Relaxed structures: SnGe2N4

One point defect at a time was put into SnGe2N4: N vacancy (next to 3 Ge and 1 Sn); Ge vacancy (6-fold site); Sn-on-Ge antisite (6-fold site). The perfect cell has 28 atoms. Its lattice was held, and the atoms relaxed.

A neutral N vacancy (next to 3 Ge and 1 Sn) in SnGe2N4 (Imma), 28-atom cell, relaxed in PBE (GPAW):
27
Lattice="-6.0677 0 0 0 -6.11 0 0 0 8.5887" pbc="T T T"
N -1.517 -4.693 0.04
N -1.517 -1.414 0
N -4.551 -1.427 0.055
Ge -1.517 -3.039 1.08
Sn -4.551 -4.565 2.113
N -6.037 -0.006 2.065
N -3.065 -0.006 2.065
N -3.032 -3.059 2.242
N -0.002 -3.059 2.242
Sn -4.551 -1.532 2.258
Ge -1.517 -0.031 3.167
Ge -2.983 -3.168 4.244
Ge -0.05 -3.168 4.244
N -1.517 -4.508 4.306
N -4.551 -4.371 4.276
N -1.517 -1.65 4.267
Ge -4.551 -0.046 5.37
N -3.026 -3.004 6.291
N -0.008 -3.004 6.291
Sn -1.517 -1.474 6.41
Sn -1.517 -4.546 6.508
N -3.008 -6.064 6.593
N -0.026 -6.064 6.593
Ge -4.551 -3.039 7.467
N -4.551 -4.692 8.581
Ge -6.058 -0.025 8.585
Ge -3.043 -0.025 8.585

A neutral Ge vacancy (6-fold site) in SnGe2N4 (Imma), 28-atom cell, spin-polarized, relaxed in PBE (GPAW):
{"group": "P2/m", "cell": {"a": 6.068, "b": 6.11, "c": 8.589, "beta": 90.0}, "sites": [["Ge", "1a", 0, 0, 0], ["Ge", "1f", 0, 0.5, 0.5], ["Ge", "1h", 0.5, 0.5, 0.5], ["Ge", "2m", 0.2433, 0, 0.3741], ["Ge", "2n", 0.2237, 0.5, 0.1381], ["N", "2m", 0.0165, 0, 0.7619], ["N", "2m", 0.4877, 0, 0.2433], ["N", "2n", 0.0215, 0.5, 0.7286], ["N", "2n", 0.4899, 0.5, 0.2587], ["N", "4o", 0.2085, 0.2522, 0.0054], ["N", "4o", 0.2496, 0.27, 0.5016], ["Sn", "4o", 0.2707, 0.2467, 0.7583]]}

A neutral Sn-on-Ge antisite (6-fold site) in SnGe2N4 (Imma), 28-atom cell, relaxed in PBE (GPAW):
{"group": "P2/m", "cell": {"a": 6.068, "b": 6.11, "c": 8.589, "beta": 90.0}, "sites": [["Ge", "1a", 0, 0, 0], ["Ge", "1f", 0, 0.5, 0.5], ["Ge", "1h", 0.5, 0.5, 0.5], ["Ge", "2m", 0.2496, 0, 0.3738], ["Ge", "2n", 0.2453, 0.5, 0.1313], ["N", "2m", 0.0022, 0, 0.762], ["N", "2m", 0.493, 0, 0.7494], ["N", "2n", 0.0031, 0.5, 0.7342], ["N", "2n", 0.4971, 0.5, 0.7382], ["N", "4o", 0.2386, 0.2401, 0.9993], ["N", "4o", 0.2484, 0.2705, 0.4988], ["Sn", "1d", 0.5, 0, 0], ["Sn", "4o", 0.2471, 0.2514, 0.7474]]}
